Relaxed structures: FeNi4

In FeNi4, every Fe atom was replaced by Mn or Co. Each began in the structure of FeNi4, and the atoms and the lattice relaxed within its symmetry.

FeNi4 (Immm), spin-polarized, relaxed in SOGGA (VASP):
{"group": "Immm", "cell": {"a": 2.452, "b": 3.474, "c": 12.273}, "sites": [["Fe", "2a", 0, 0, 0], ["Ni", "4i", 0, 0, 0.2009], ["Ni", "4i", 0, 0, 0.3998]]}

MnNi4 (Immm), spin-polarized, relaxed in PBEsol (our DFT code):
{"group": "Immm", "cell": {"a": 2.468, "b": 3.477, "c": 12.391}, "sites": [["Mn", "2a", 0, 0, 0], ["Ni", "4i", 0, 0, 0.2016], ["Ni", "4i", 0, 0, 0.3992]]}

MnNi4 (Immm), spin-polarized, relaxed in HSE06 (our DFT code) (doubtful: it relaxed to a cell whose proportions differ from the given one's by over 8%):
{"group": "Immm", "cell": {"a": 2.751, "b": 3.207, "c": 13.432}, "sites": [["Mn", "2a", 0, 0, 0], ["Ni", "4i", 0, 0, 0.2031], ["Ni", "4i", 0, 0, 0.3935]]}

CoNi4 (Immm), spin-polarized, relaxed in SOGGA (VASP):
{"group": "Immm", "cell": {"a": 2.434, "b": 3.467, "c": 12.186}, "sites": [["Co", "2a", 0, 0, 0], ["Ni", "4i", 0, 0, 0.2], ["Ni", "4i", 0, 0, 0.4009]]}

CoNi4 (Immm), spin-polarized, relaxed in HSE06 (our DFT code):
{"group": "Immm", "cell": {"a": 2.469, "b": 3.739, "c": 12.397}, "sites": [["Co", "2a", 0, 0, 0], ["Ni", "4i", 0, 0, 0.1972], ["Ni", "4i", 0, 0, 0.3974]]}
